Hexagonal Sm3Co11B4 from first principles

The starting structure is Materials Project mp-1189913.

Method
VASP relaxed the atoms and the lattice in PBE, with PBE PAW potentials (B, Co, Sm_3), a 520 eV cutoff, Gaussian smearing of 0.1 eV and 6×6×3 k-points along the computed cell's own vectors. The spins are collinear and spin–orbit coupling is left out, so no moment has an orbital part. An atom's moment is the part within a sphere round it, so the atoms' moments needn't add up to the cell's. In a test, such moments on V to Ni lay typically 0.2 to 0.4 μB from measured ordered moments.

Computing times, on virtual CPUs of a shared Intel Xeon server
Method | k-points | Work | Runs | Total CPU time
PBE (VASP) | 6×6×3 | 1 cell of 18 atoms, relaxed | 5 | 1.9 h
A total includes any relaxation, mostly from another method's geometry, and further runs for band edges, spin states, other properties or references, whose cells and meshes can differ.

The 4f electrons of Sm are frozen in the core, as in Sm³⁺, so no computed moment includes theirs. By Hund's rules the free ion has 0.71 μB, from spin and orbit together, and a crystal's field can lower that. The PBE formation energy is against the pure elements, each relaxed by the same method, and has no fitted corrections. In a test on known compounds, such values lay typically 0.05 eV per atom from measured enthalpies, and over 0.18 in one case of ten. It doesn't show whether the crystal is stable against other compounds.

Structure
The crystal is hexagonal (P6/mmm). Its 18-atom cell in fractional coordinates:
a, b, c = 5.09, 5.09, 9.714 Å; α, β, γ = 90°, 90°, 120°
B 0.6667 0.3333 0.6504
B 0.3333 0.6667 0.6504
B 0.3333 0.6667 0.3496
B 0.6667 0.3333 0.3496
Co 0.6667 0.3333 0
Co 0.3333 0.6667 0
Co 0.5 0.5 0.5
Co 0.5 0 0.5
Co 0 0.5 0.5
Co 0.5 0.5 0.7965
Co 0.5 0 0.7965
Co 0 0.5 0.7965
Co 0.5 0.5 0.2035
Co 0.5 0 0.2035
Co 0 0.5 0.2035
Sm 0 0 0
Sm 0 0 0.6585
Sm 0 0 0.3415

Spin moments in μB, without the 4f electrons of Sm, in the same order of atoms:
PBE: −0.02 −0.02 −0.02 −0.02 1.65 1.65 0.13 0.13 0.13 0.70 0.70 0.70 0.70 0.70 0.70 −0.16 −0.08 −0.08

Results
Net spin moment of the 18-atom cell, without the 4f electrons of Sm: PBE gives 7.09 μB
Formation energy: PBE gives −0.315 eV/atom
Volume: PBE gives 12.11 Å³ per atom

In PBE the state given has parallel spins, and no gap or one of under 0.1 eV. Its spins started with sizes of 2.5 μB on Co. The crystal was first relaxed from a start with parallel spins, and two other patterns of signs were then tried at that geometry. Both ended with much the same moments as the first. An order that wasn't tried may lie lower. The relaxation kept the symmetry of the atoms and their starting spins. Any distortions of under 0.02 Å were then averaged out.